Tetragonal Rb2CaBr4 from first principles

The starting structure is a calculated one, made by putting other elements into a structure from the Materials Project or the Crystallography Open Database and relaxing it with the learned potential PET-OMat.

Method
VASP relaxed the cell in HSE06, with PBE PAW potentials (Ca_sv, Br, Rb_sv), a 450 eV cutoff, Gaussian smearing of 0.02 eV, 25% exact exchange screened at 0.2 1/Å, and energies, forces and stresses corrected to twice the k-points along each axis by r2SCAN's change. That geometry also served for G0W0@r2SCAN (VASP).

Computing times, on virtual CPUs of a shared Intel Xeon server
Method | k-points | One run
HSE06 (VASP) | 3×3×3 | 5.8 min on 4 CPUs
r2SCAN (VASP) | 4×4×4 | 2.3 min on 1 CPU
rMS-RPBEl (VASP) | 4×4×4 | 2.9 min on 1 CPU
LAK (VASP) | 4×4×4 | 4.8 min on 1 CPU
DD-PBE0 (VASP) | 2×2×2 | 2.5 min on 1 CPU
G0W0@r2SCAN (VASP) | 4×4×4 | 38 min on 16 CPUs
evGW@r2SCAN (VASP) | 2×2×2 | 11 min on 16 CPUs
G0W0+BSE (VASP) | 4×4×4 | 13 min on 16 CPUs
One run is the wall time to compute the 7-atom cell from scratch, at fixed geometry with those k-points, plus any analysis of its bands, orbitals and charges, which differs between methods. One run of DD-PBE0 (VASP) leaves out the run for its permittivity. Semilocal runs correct the energies, forces and stresses of HSE06 (VASP) for a coarse k-mesh, and a single run's time leaves them out. The time of a method with +BSE in its name includes its semilocal bands and screening, but not the run whose gap it borrows.

A machine-learned potential finds that this structure, once disturbed, distorts and gains at least 11 meV per atom. The G0W0@r2SCAN gap is rough, as its basis and k-mesh aren't fully converged. The formation energy's elemental references include the Br2 molecule. The HSE06 k-mesh is coarse, which can put its gap about 0.05 eV off.

Structure
{"space_group": "I4/mmm (No. 139)", "abc_angstrom": [5.674, 5.674, 17.411], "angles": [90, 90, 90], "sites": [["Ca", "2a", 0, 0, 0], ["Br", "4c", 0, 0.5, 0], ["Br", "4e", 0, 0, 0.1649], ["Rb", "4e", 0, 0, 0.359]]}

Properties
Property | Method and value
Band gap (eV) | HSE06 gives 5.23, G0W0@r2SCAN gives 6.64
Formation energy (eV/atom) | HSE06 gives −2.081
Volume per atom (Å³) | HSE06 gives 40.04
Harmonic-mean electron mass (m_e) | HSE06 gives 0.386

In HSE06 the gap is indirect. evGW@r2SCAN tends to overestimate gaps. The self-consistent evGW@r2SCAN in the program VASP gives a band gap of 7.49 eV. rMS-RPBEl in the program VASP disagrees on the volume per atom, giving 43.93 Å³. Excitons were added by the Bethe-Salpeter equation (G0W0+BSE, in VASP), on PBEsol bands moved rigidly to the gap of G0W0@r2SCAN. In tests, such excitons' binding energies lay up to 35% above those of published calculations. The ions are held still. In a polar crystal their screening weakens the real binding, at times severalfold if it is well under 1 eV. The equation's k-mesh and limited bands can put its refractive index 5% off, or 10% near the absorption edge. Too narrow a borrowed gap puts the excitons too low by as much, and an index too high. In G0W0+BSE, the lowest direct exciton's binding energy is 0.87 eV, the lowest bright exciton's energy is 5.92 eV and the mean refractive index at 589 nm is 1.71. The binding energy counts from the smallest direct gap, and that exciton is bright.

Stability
At 0 K, PBEsol in the program VASP finds a vibration that is very soft or unstable.